Monoclinic Ti3Mo5 from first principles

This crystal was derived from Ta3Mo5 (C2) by replacing Ta by Ti.

Method
We optimised the atoms and lattice with plane-wave r2SCAN, keeping the symmetry. For comparison we relaxed it with the hybrid HSE06 and PBEsol.

Computing times, on virtual CPUs of a shared AMD EPYC server
Method | k-points | One run
r2SCAN | 9×9×8 | 2.9 min on 1 CPU
PBEsol | 9×9×8 | 1.7 min on 1 CPU
r2SCAN+SOC | 9×9×8 | 2 min on 4 CPUs
HSE06 | 7×7×7 | 85 s on 6 CPUs
HSEsol | 7×7×7 | 1.6 min on 6 CPUs
One run is the wall time to compute the 8-atom cell from scratch, at fixed geometry with those k-points, plus any analysis of its bands, orbitals and charges, which differs between methods.

The resistivity is only the part that phonons cause in a perfect, ordered crystal, by the Boltzmann equation with harmonic phonons and no thermal expansion. In tests, half of 74 compounds measured 1.1 to 2 times r2SCAN's value, or 1.2 to 2.1 times PBEsol's, in part from their defects. A quarter measured more, carbides often several times as much, and a few about a third less than was computed. The mean over directions is the inverse of the mean conductivity, and is near a polycrystal's value. HSE06 tends to make a metal's bands too wide and its moments too large, so a GGA is often nearer to measurement.

Properties
Property | Method and value
Formation energy (eV/atom) | r2SCAN gives −0.133, HSE06 gives −0.104, PBEsol gives −0.145
Volume per atom (Å³) | r2SCAN gives 15.72, HSE06 gives 15.54, PBEsol gives 15.34
Resistivity from phonons at 300 K (mean over directions), in μΩ cm | r2SCAN gives 24.43, PBEsol gives 19.05
Bulk modulus (GPa) | PBEsol gives 208

It has no band gap in r2SCAN, and the states at the Fermi level are mainly Mo d and Ti d. It has none in HSE06 or HSEsol either.

Stability
At 0 K, r2SCAN finds no imaginary vibration in a supercell of 64 atoms.

Structure
The crystal is monoclinic, C2 (No. 5), with a = 5.402 Å, b = 9.071 Å, c = 5.418 Å, β = 108.6°. Its sites are Mo 2a (0, 0.514, 0), 2b (0, 0.015, 1/2), 2b (0, 0.497, 1/2), 4c (0.248, 0.250, 0.749); Ti 2a (0, 0.996, 0), 4c (0.255, 0.260, 0.251).